Relaxed structures: Zr2TiN3

A uniaxial stress strained Zr2TiN3 along [010]. Positive strain is tensile. Indices refer to the conventional cell of the ordered crystal (C2/m). On the cubic axes of the simpler crystal in which Ti and Zr aren't told apart, [010] is of the type <110>. The atoms and the rest of the lattice relaxed, so that the only stress is the imposed one.

Zr2TiN3 (C2/m), -0.8% uniaxial strain along [010], relaxed in PBE (VASP):
{"group": "C2/m", "cell": {"a": 16.541, "b": 3.153, "c": 5.508, "beta": 109.42}, "sites": [["N", "4i", 0.0862, 0, 0.9254], ["N", "4i", 0.0876, 0.5, 0.4141], ["N", "4i", 0.2477, 0.5, 0.2631], ["Ti", "4i", 0.1693, 0, 0.3392], ["Zr", "2b", 0, 0.5, 0], ["Zr", "2c", 0, 0, 0.5], ["Zr", "4i", 0.1682, 0.5, 0.8313]]}

Zr2TiN3 (C2/m), -1.6% uniaxial strain along [010], relaxed in PBE (VASP):
{"group": "C2/m", "cell": {"a": 16.574, "b": 3.128, "c": 5.518, "beta": 109.36}, "sites": [["N", "4i", 0.0862, 0, 0.247], ["N", "4i", 0.0878, 0.5, 0.7617], ["N", "4i", 0.2475, 0.5, 0.232], ["Ti", "4i", 0.1693, 0, 0.9995], ["Zr", "2b", 0, 0.5, 0], ["Zr", "2c", 0, 0, 0.5], ["Zr", "4i", 0.1682, 0.5, 0.5054]]}

Zr2TiN3 (C2/m), -2.4% uniaxial strain along [010], relaxed in PBE (VASP):
{"group": "C2/m", "cell": {"a": 16.601, "b": 3.102, "c": 5.528, "beta": 109.23}, "sites": [["N", "4i", 0.0862, 0, 0.247], ["N", "4i", 0.088, 0.5, 0.7623], ["N", "4i", 0.2473, 0.5, 0.2316], ["Ti", "4i", 0.1693, 0, 0.9995], ["Zr", "2b", 0, 0.5, 0], ["Zr", "2c", 0, 0, 0.5], ["Zr", "4i", 0.1682, 0.5, 0.5055]]}

Zr2TiN3 (C2/m), -2.4% uniaxial strain along [010], other dimensions held, relaxed in PBE (VASP):
{"group": "C2/m", "cell": {"a": 16.493, "b": 3.102, "c": 5.498, "beta": 109.33}, "sites": [["N", "4i", 0.0863, 0, 0.9256], ["N", "4i", 0.088, 0.5, 0.4136], ["N", "4i", 0.2473, 0.5, 0.2632], ["Ti", "4i", 0.1692, 0, 0.339], ["Zr", "2b", 0, 0.5, 0], ["Zr", "2c", 0, 0, 0.5], ["Zr", "4i", 0.1683, 0.5, 0.8308]]}
